Relaxed structures: AuGa

The outermost plane of Ga on both faces of a (001) film of AuGa was replaced by Zn, In or La. The film has 12 atoms in its cell. They relaxed, at the in-plane lattice that an earlier step gave it.

A (001) film of AuGa, about 9 Å thick, relaxed in PBEsol (VASP):
12
Lattice="6.0316 0 0 0 3.6557 0 0 0 21.4691" pbc="T T F"
Ga 4.446 0.914 6.485
Au 2.855 2.742 7.357
Au 6.027 2.742 7.375
Ga 1.435 0.914 8.559
Ga 4.433 2.742 9.528
Au 2.932 0.914 10.742
Au 5.947 0.914 10.727
Ga 1.417 2.742 11.941
Ga 4.45 0.914 12.91
Au 3.011 2.742 14.094
Au 5.871 2.742 14.112
Ga 1.43 0.914 14.984

A (001) film of AuGa, about 9 Å thick, with Zn for the outermost Ga, relaxed in PBEsol (VASP):
12
Lattice="6.0316 0 0 0 3.6557 0 0 0 21.497" pbc="T T F"
Zn 4.448 0.914 6.777
Au 0.005 2.742 7.487
Au 2.847 2.742 7.454
Ga 1.441 0.914 8.58
Ga 4.425 2.742 9.592
Au 5.946 0.914 10.736
Au 2.93 0.914 10.761
Ga 1.409 2.742 11.905
Ga 4.457 0.914 12.917
Au 3.02 2.742 14.011
Au 5.862 2.742 14.043
Zn 1.432 0.914 14.72

A (001) film of AuGa, about 9 Å thick, with In for the outermost Ga, relaxed in PBEsol (VASP):
12
Lattice="6.0316 0 0 0 3.6557 0 0 0 21.497" pbc="T T F"
In 4.439 0.914 5.989
Au 2.868 2.742 7.42
Au 6.015 2.742 7.416
Ga 1.425 0.914 8.584
Ga 4.445 2.742 9.518
Au 2.935 0.914 10.747
Au 5.951 0.914 10.75
Ga 1.429 2.742 11.979
Ga 4.441 0.914 12.913
Au 3 2.742 14.081
Au 5.884 2.742 14.077
In 1.423 0.914 15.508

A (001) film of AuGa, about 9 Å thick, with La for the outermost Ga, relaxed in PBEsol (VASP):
12
Lattice="6.0316 0 0 0 3.6557 0 0 0 21.497" pbc="T T F"
Au 2.606 2.742 6.353
La 5.013 0.914 6.805
Ga 1.97 0.914 8.016
Au 0.313 2.742 8.917
Ga 3.791 2.742 9.311
Au 2.401 0.914 10.585
Au 5.417 0.914 10.912
Ga 0.776 2.742 12.186
Au 3.329 2.742 12.58
Ga 4.986 0.914 13.481
La 1.998 0.914 14.692
Au 5.622 2.742 15.144
